Crystal record: Zn2Ge2SbP3 (C2)

Zn2Ge2SbP3 was built from ZnGeP2 (I-42d) by replacing 25% of the P by Sb in an ordered pattern.

Our DFT code relaxed the cell in r2SCAN, with our DFT code's soft PAW datasets, plane waves to 500 eV, Gaussian smearing of 0.02 eV. A copy was also relaxed with the hybrid HSE06 (VASP) and PBEsol (our DFT code).

Computing times, on virtual CPUs of a shared AMD EPYC server
Method | k-points | One run
r2SCAN (our DFT code) | 6×6×6 | 97 s on 1 CPU
PBEsol (our DFT code) | 6×6×6 | 80 s on 1 CPU
rSCAN (VASP) | 6×6×6 | not given
HSE06 (VASP) | 3×3×3 | not given
One run is the wall time to compute the 8-atom cell from scratch, at fixed geometry with those k-points, plus any analysis of its bands, orbitals and charges, which differs between methods. Semilocal runs correct the energies, forces and stresses of HSE06 (VASP) for a coarse k-mesh, and a single run's time leaves them out.

Spin-orbit coupling is left out of the properties listed below, though the crystal holds Sb. The formation energy's elemental references include orthorhombic P. The HSE06 k-mesh is coarse, which can put its gap about 0.05 eV off.

data_Zn2Ge2SbP3
_symmetry_space_group_name_H-M 'C2'
_symmetry_Int_Tables_number 5
_cell_length_a 12.357
_cell_length_b 5.598
_cell_length_c 5.634
_cell_angle_alpha 90
_cell_angle_beta 116.48
_cell_angle_gamma 90
loop_
_atom_site_label
_atom_site_fract_x
_atom_site_fract_y
_atom_site_fract_z
Sb1 0 0.8813 0.5
P1 0.25 0.8713 0.2427
P2 0 0.3725 0
Zn1 0.1349 0.1447 0.3627
Ge1 0.3703 0.1071 0.105

Property | Method and value
Band gap (eV) | r2SCAN gives 1.01, HSE06 gives 1.45, PBEsol gives 0.63
Formation energy (eV/atom) | r2SCAN gives −0.188, HSE06 gives −0.178, PBEsol gives −0.118
Volume per atom (Å³) | r2SCAN gives 21.80, HSE06 gives 21.97, PBEsol gives 21.54
Bulk modulus (GPa) | r2SCAN gives 74, PBEsol gives 73
Harmonic-mean electron mass (m_e) | HSE06 gives 0.148

In r2SCAN the gap is direct; the valence edge is mainly P p and Sb p.

At 0 K, PBEsol finds no imaginary vibration at the zone centre. Its r2SCAN energy of mixing from ZnGeP2 and ZnGeSb2 in the I-42d structure is +41 meV/atom.